Hf2NbVSi4 (Pmmm)

This crystal was built from Ti2NbVSi4 (Pmm2; itself made from TiSi by substitution) by replacing Ti by Hf.

How was it computed?
VASP relaxed the cell in PBE, with PBE PAW potentials (Si, V_sv, Nb_sv, Hf_pv), a 500 eV cutoff, Gaussian smearing of 0.1 eV. That geometry also served for rSCAN (Quantum ESPRESSO). A copy was also relaxed with the machine-learned potential PET-OMAD-S.

Computing times, on virtual CPUs of a shared server
Method | k-points | One run
PBE (VASP) | 11×5×8 | not given
rSCAN (Quantum ESPRESSO) | 11×5×8 | 6.3 min on 12 CPUs
PET-OMAD-S | n/a | under 1 s on 1 CPU
One run is the wall time to compute the 8-atom cell from scratch, at fixed geometry with those k-points, plus any analysis of its bands, orbitals and charges, which differs between methods.

A machine-learned potential finds that this structure, once disturbed, distorts and gains at least 64 meV per atom. The density of states is a broadened average over interpolated bands, and can be 20% or more from the value at the Fermi level itself.

Where are the atoms?
The crystal is orthorhombic, Pmmm (No. 47), with a = 3.657 Å, b = 4.585 Å, c = 7.650 Å. Its sites are Si 2q (0, 0, 0.248), 2t (1/2, 1/2, 0.241); Hf 1d (1/2, 0, 1/2), 1b (1/2, 0, 0); V 1e (0, 1/2, 0); Nb 1g (0, 1/2, 1/2).

What does the calculation predict?
Method | Formation energy (eV/atom) | Volume per atom (Å³) | Density of states at E_F (states/eV per atom)
PBE | −0.342 | 16.03 | 0.59
PET-OMAD-S | −0.416 | 15.65 | n/a
rSCAN | n/a | n/a | 0.52

It has no band gap in PBE, and the states at the Fermi level are mainly V d, Hf d and Nb d.

What is known of its stability?
At 0 K, PET-OMAD-S finds it unstable, with imaginary vibration at the zone centre (down to 106i cm⁻¹).